Crystal record: Pt3NbSe2Te6 (P3m1)

This crystal was built from W3MoSe2Te6 (P3m1) by replacing W by Pt, then replacing Mo by Nb.

Structure relaxed by r2SCAN+rVV10 in our DFT code. Also run on that structure: the hybrid HSE06 (our DFT code) and r2SCAN-L (VASP). Relaxed separately: rVV10 (our DFT code).

Computing times, on virtual CPUs of a shared AMD EPYC server
Method | k-points | One run
r2SCAN+rVV10 (our DFT code) | 10×10×1 | 73 s on 1 CPU
rVV10 (our DFT code) | 10×10×1 | 50 s on 1 CPU
r2SCAN-L (VASP) | 10×10×1 | not given
r2SCAN+SOC (VASP) | 10×10×1 | not given
r2SCAN+rVV10+SOC (our DFT code) | 10×10×1 | 77 s on 4 CPUs
HSE06 (our DFT code) | 10×10×1 | 3 min on 8 CPUs
HSE06 (VASP) | 10×10×1 | not given
PBEsol+DMFT (w2dynamics) | 10×10×2 | not given
One run is the wall time to compute the 12-atom cell from scratch, at fixed geometry with those k-points, plus any analysis of its bands, orbitals and charges, which differs between methods. HSE06 (VASP) takes its exact exchange from every second k-point along each axis. DMFT's k-points and times are for primitive cells, which can have fewer atoms, and one run covers its bands and all the iterations of its loop.

A machine-learned potential finds that this structure, once disturbed, distorts and gains at least 15 meV per atom. HSE06 tends to make a metal's bands too wide and its moments too large, so a GGA is often nearer to measurement. r2SCAN-L is an orbital-free form of r2SCAN, which takes the density's Laplacian in place of the kinetic energy density. The density of states is a broadened average over interpolated bands, and can be 20% or more from the value at the Fermi level itself.

Formation energy (eV/atom): r2SCAN+rVV10 gives −0.181, rVV10 gives −0.111
Volume per atom (Å³): r2SCAN+rVV10 gives 24.88, rVV10 gives 26.12
Density of states within 0.4 eV of E_F (states/eV per atom): r2SCAN+rVV10 gives 0.54, HSE06 gives 0.44, rVV10 gives 0.63, r2SCAN-L gives 0.59
Highest phonon at Γ (cm⁻¹): r2SCAN+rVV10 gives 243, rVV10 gives 226

It has no band gap in r2SCAN+rVV10. It has none in HSE06 either. Dynamical mean-field theory (PBEsol+DMFT in w2dynamics; U = 3 eV and J = 0.48 eV on Nb d; a static U of 3 eV on Se p and 2 eV on Te p) describes the paramagnet at 600 K. Such results depend on U and J, and some true Mott insulators stay metals. The paramagnet is a Fermi liquid. It has a mass enhancement of 1.1 and no large unscreened d moment.

At 0 K, r2SCAN+rVV10 finds no imaginary vibration at the zone centre, though rVV10 finds a vibration that is very soft or unstable.

The crystal is trigonal (P3m1). Its primitive cell in extended XYZ format, in Å:
12
Lattice="3.2504 1.8766 0 -3.2504 1.8766 0 0 0 24.4739" pbc="T T T"
Se -1.083 1.877 11.027
Se -1.083 1.877 13.808
Nb -1.083 1.877 6.254
Te 0 0 4.477
Te 0 0 8.036
Te 0 0 16.58
Te 0 0 19.816
Te -1.083 1.877 1.407
Te -1.083 1.877 22.663
Pt 0 0 24.272
Pt 0 0 12.409
Pt -1.083 1.877 18.2